Crystal record: V4C3 (C2/m)

The starting structure is a calculated one from the Alexandria database (agm003290135).

Our DFT code relaxed the cell in r2SCAN, with our DFT code's soft PAW datasets, plane waves to 500 eV, Gaussian smearing of 0.1 eV. A copy was also relaxed with the hybrid HSE06 (our DFT code).

Computing times, on virtual CPUs of a shared AMD EPYC server
Method | k-points | One run
r2SCAN (our DFT code) | 13×9×13 | 2.4 min on 1 CPU
r2SCAN-L (VASP) | 13×9×13 | not given
r2SCAN+SOC (our DFT code) | 13×9×13 | 2 min on 4 CPUs
HSE06 (our DFT code) | 11×7×11 | 1.8 min on 6 CPUs
One run is the wall time to compute the 7-atom cell from scratch, at fixed geometry with those k-points, plus any analysis of its bands, orbitals and charges, which differs between methods.

The formation energy's elemental references include diamond-cubic C. The resistivity is only the part that phonons cause in a perfect, ordered crystal, by the Boltzmann equation with harmonic phonons and no thermal expansion. In tests, half of 74 compounds measured 1.1 to 2 times r2SCAN's value, or 1.2 to 2.1 times PBEsol's, in part from their defects. A quarter measured more, carbides often several times as much, and a few about a third less than was computed. The mean over directions is the inverse of the mean conductivity, and is near a polycrystal's value. HSE06 tends to make a metal's bands too wide and its moments too large, so a GGA is often nearer to measurement.

Property | r2SCAN | HSE06
Formation energy (eV/atom) | −0.592 | −0.609
Volume per atom (Å³) | 9.91 | 9.65
Resistivity from phonons at 300 K (mean over directions), in μΩ cm | 25.1 | n/a
Bulk modulus (GPa) | n/a | 265

It has no band gap in r2SCAN, and the states at the Fermi level are mainly V d. It has none in HSE06 either. In GPAW, PBEsol gives a formation energy of −0.503 eV/atom (while in our DFT code it gives −0.550 eV/atom). The tight-binding model GFN1-xTB has no result, as it relaxes the crystal to another structure.

At 0 K, r2SCAN finds no imaginary vibration in a supercell of 350 atoms.

data_V4C3
_symmetry_space_group_name_H-M 'C2/m'
_symmetry_Int_Tables_number 12
_cell_length_a 10.519
_cell_length_b 2.934
_cell_length_c 5.045
_cell_angle_alpha 90
_cell_angle_beta 117
_cell_angle_gamma 90
loop_
_atom_site_label
_atom_site_fract_x
_atom_site_fract_y
_atom_site_fract_z
C1 0 0 0
C2 0.2689 0 0.274
V1 0.1277 0 0.4523
V2 0.3681 0 0.0155